Computed properties of PtCu2Al (Fm-3m)

PtCu2Al was modelled from ZrCu2Al (Fm-3m) by replacing Zr by Pt.

We optimised the atoms and lattice with plane-wave r2SCAN in our DFT code, keeping the symmetry. For comparison we relaxed it with PBEsol (our DFT code).

Computing times, on virtual CPUs of a shared Intel Xeon (Granite Rapids) server
Method | k-points | One run
r2SCAN (our DFT code) | 10×10×10 | 20 s on 1 CPU
r2SCAN (VASP) | 10×10×10 | not given
PBEsol (our DFT code) | 10×10×10 | 11 s on 1 CPU
r2SCAN+SOC (VASP) | 10×10×10 | not given
One run is the wall time to compute the 4-atom cell from scratch, at fixed geometry with those k-points, plus any analysis of its bands, orbitals and charges, which differs between methods.

A machine-learned potential finds that this structure, once disturbed, distorts and gains at least 121 meV per atom. The plasma energy is the unscreened one, from the bands' slopes on the Fermi surface, which was sampled on a fine grid of its own, and not on the k-mesh. It is not the plasmon's energy, which is shifted by transitions between bands. Among metals that have been measured, Drude fits to optical data mostly come within 10% of such values for simple and noble metals. They are up to about 40% lower for transition metals and their compounds, and lower still for strongly correlated ones. Spin-orbit coupling can matter with Pt: in tests on metals with 5d elements, it lowered the plasma energy by 5% typically and 17% at most. The product ρλ of resistivity and mean free path follows from the Fermi surface alone, which was sampled on a fine grid of its own, and not on the k-mesh. It assumes one mean free path λ for all electrons, and gives neither ρ nor λ by itself. The smaller it is, the less resistivity a thin film's or wire's surfaces add. As a guide to real films it is rough: among metals that have been measured, fits to resistivity against thickness match it for some, and are larger for most, at times tenfold. Spin-orbit coupling can matter with Pt: in tests on W and Pt, it raised ρλ by 10 to 25%.

The crystal is cubic (Fm-3m). Its primitive cell in extended XYZ format, in Å:
4
Lattice="0 2.9685 2.9685 2.9685 0 2.9685 2.9685 2.9685 0" pbc="T T T"
Al 0 0 0
Cu 4.453 4.453 4.453
Cu 1.484 1.484 1.484
Pt 2.969 2.969 2.969

Formation energy (eV/atom): r2SCAN gives −0.375, PBEsol gives −0.355
Volume per atom (Å³): r2SCAN gives 13.08, PBEsol gives 12.96
Drude plasma energy (mean over directions), in eV: r2SCAN gives 8.46, PBEsol gives 8.27
Resistivity times mean free path, ρλ (mean over directions), in 10⁻¹⁶ Ω m²: r2SCAN gives 7.5, PBEsol gives 7.4

It has no band gap in r2SCAN.

At 0 K, PBEsol finds it unstable against strain.